Co2Fe5Ni5 (C2/m)

Co2Fe5Ni5 was derived from Co2Pt5Ni5 (C2/m) by replacing Pt by Fe.

r2SCAN: meta-GGA DFT (our DFT code), gave the structure
HSE06: hybrid DFT (our DFT code), at the r2SCAN geometry
PBEsol: plane-wave DFT (our DFT code), relaxed for itself
SevenNet-0: machine-learned potential, relaxed for itself

Computing times, on virtual CPUs of a shared AMD EPYC server
Method | k-points | One run
r2SCAN (our DFT code) | 9×9×4 | 3.5 min on 4 CPUs
r2SCAN (VASP) | 9×9×4 | not given
PBEsol (our DFT code) | 9×9×4 | 1.7 min on 4 CPUs
r2SCAN+rVV10 (our DFT code) | 9×9×4 | 2.1 min on 2 CPUs
HSE06 (our DFT code) | 9×9×4 | 3.6 min on 16 CPUs
SevenNet-0 | n/a | under 1 s on 1 CPU
PBEsol+DMFT (w2dynamics) | 10×10×10 | not given
One run is the wall time to compute the 12-atom cell from scratch, at fixed geometry with those k-points, plus any analysis of its bands, orbitals and charges, which differs between methods. DMFT's k-points and times are for primitive cells, which can have fewer atoms, and one run covers its bands and all the iterations of its loop.

r2SCAN tends to overstate a metal's moments. HSE06 tends to make a metal's bands too wide and its moments too large, so a GGA is often nearer to measurement. The density of states is a broadened average over interpolated bands, and can be 20% or more from the value at the Fermi level itself. The spins were started parallel, and another order may lie lower.

Property | r2SCAN | HSE06 | PBEsol | SevenNet-0
Formation energy (eV/atom) | −0.065 | n/a | −0.015 | −0.049
Spin moment per atom (μB) | 1.78 | 1.89 | 1.60 | n/a
Volume per atom (Å³) | 11.16 | n/a | 10.75 | 11.23
Bulk modulus (GPa) | n/a | n/a | n/a | 143
Density of states within 0.4 eV of E_F (states/eV per atom) | 0.65 | 0.31 | 0.98 | n/a

It has no band gap in r2SCAN, and the states at the Fermi level are mainly Ni d and Fe d. It has none in HSE06 either. Dynamical mean-field theory (PBEsol+DMFT in w2dynamics; U = 7.3 eV and J = 0.88 eV on Co d; U = 6.6 eV and J = 0.82 eV on Fe d; U = 8.5 eV and J = 0.93 eV on Ni d) describes the paramagnet at 600 K. Such results depend on U and J. The paramagnet is a bad metal, in which d electrons of Fe scatter too strongly to form quasiparticles, so it has no mass enhancement. It has unscreened d moments of up to 2.2 μB.

At 0 K, SevenNet-0 finds no imaginary vibration in a supercell of 48 atoms.

{"space_group": "C2/m (No. 12)", "abc_angstrom": [11, 3.621, 7.627], "angles": [90, 118.14, 90], "sites": [["Co", "4i", 0.6664, 0, 0.0046], ["Ni", "2a", 0, 0, 0], ["Ni", "4i", 0.0829, 0, 0.7538], ["Ni", "4i", 0.1694, 0, 0.4999], ["Fe", "2d", 0, 0.5, 0.5], ["Fe", "4i", 0.2539, 0, 0.2451], ["Fe", "4i", 0.5803, 0, 0.2473]]}